Computed properties of SrNaInHg (P4/nmm)

SrNaInHg was built from SrCaIn2 (Fm-3m) by replacing Ca by Na, then making a 1 + 1 superlattice of In and Hg (001) planes.

The geometry is from r2SCAN (our DFT code, 500 eV cutoff) under symmetry constraints. Values from PBE (our DFT code) and the machine-learned potential PET-OMat-S follow a separate relaxation.

Computing times, on virtual CPUs of a shared Intel Xeon (Granite Rapids) server
Method | k-points | One run
r2SCAN (our DFT code) | 7×7×5 | 46 s on 1 CPU
r2SCAN (VASP) | 7×7×5 | not given
PBE (our DFT code) | 7×7×5 | 17 s on 1 CPU
r2SCAN+SOC (our DFT code) | 7×7×5 | 4.4 min on 2 CPUs
PET-OMat-S | n/a | under 1 s on 1 CPU
One run is the wall time to compute the 8-atom cell from scratch, at fixed geometry with those k-points, plus any analysis of its bands, orbitals and charges, which differs between methods.

A machine-learned potential finds that this structure, once disturbed, distorts and gains at least 16 meV per atom. The density of states is a broadened average over interpolated bands, and can be 20% or more from the value at the Fermi level itself.

{"space_group": "P4/nmm (No. 129, origin choice 1)", "abc_angstrom": [5.372, 5.372, 8.092], "angles": [90, 90, 90], "sites": [["Na", "2c", 0.5, 0, 0.2505], ["Sr", "2c", 0, 0.5, 0.2402], ["Hg", "2a", 0, 0, 0], ["In", "2b", 0, 0, 0.5]]}

Formation energy (eV/atom): r2SCAN gives −0.364, PBE gives −0.316, PET-OMat-S gives −0.314
Volume per atom (Å³): r2SCAN gives 29.20, PBE gives 30.22, PET-OMat-S gives 30.16
Density of states within 0.4 eV of E_F (states/eV per atom): r2SCAN gives 0.59, PBE gives 0.65

It has no band gap in r2SCAN, and the states at the Fermi level are mainly In p and Hg p.

At 0 K, PBE finds a vibration that is very soft or unstable.